SnSiS2Se2 (P1)

SnSiS2Se2 was derived from GeSSe (I212121; itself made from GeSe2 by substitution) by rearranging the S and Se atoms into a pattern of space group P1, then replacing Ge by Si, then replacing 50% of the Si by Sn in an ordered pattern.

PBEsol: plane-wave DFT (VASP), gave the structure
PBE0@PBE: hybrid DFT (GPAW), at the PBEsol geometry
MACE-MPA-0: machine-learned potential, relaxed for itself

Computing times, on virtual CPUs of a shared server
Method | k-points | One run
PBEsol (VASP) | 4×4×3 | not given
r2SCAN (GPAW) | 4×4×3 | 10 min on 8 CPUs
PBE0@PBE (GPAW) | 2×2×2 | 1.7 min on 2 CPUs
MACE-MPA-0 | n/a | under 1 s on 1 CPU
One run is the wall time to compute the 12-atom cell from scratch, at fixed geometry with those k-points, plus any analysis of its bands, orbitals and charges, which differs between methods.

The formation energy's elemental references include the S8 molecule.

The crystal is triclinic (P1). Its primitive cell in extended XYZ format, in Å:
12
Lattice="-2.9537 2.9035 -4.7455 2.8572 -2.8967 -4.6795 -5.8073 -5.7964 -0.0564" pbc="T T T"
S -4.594 -5.677 -4.678
S -4.572 0.028 -4.696
S -4.478 -3.066 -2.478
S -4.336 -2.77 -7.191
Se -7.136 -2.837 -4.739
Se -1.306 -2.934 -4.64
Se -1.502 -0.218 -7.136
Se -1.512 0.195 -2.436
Si -5.811 -4.299 -3.598
Si -2.968 -1.548 -8.272
Sn -2.98 -4.355 -5.931
Sn -2.992 1.448 -5.905

Method | Band gap (eV) | Formation energy (eV/atom) | Volume per atom (Å³) | Bulk modulus (GPa)
PBEsol | 1.64 | −0.426 | 26.45 | n/a
PBE0@PBE | 3.33 | n/a | n/a | n/a
MACE-MPA-0 | n/a | −0.438 | 28.24 | 16

In PBEsol the gap is direct in this ordered cell; the valence edge is mainly Se p and S p; the conduction edge is mainly Se p and Sn s.

At 0 K, MACE-MPA-0 finds no imaginary vibration in a supercell of 48 atoms. Its PBEsol energy of mixing from SiSSe and SnSSe in the P1 structure is −17 meV/atom.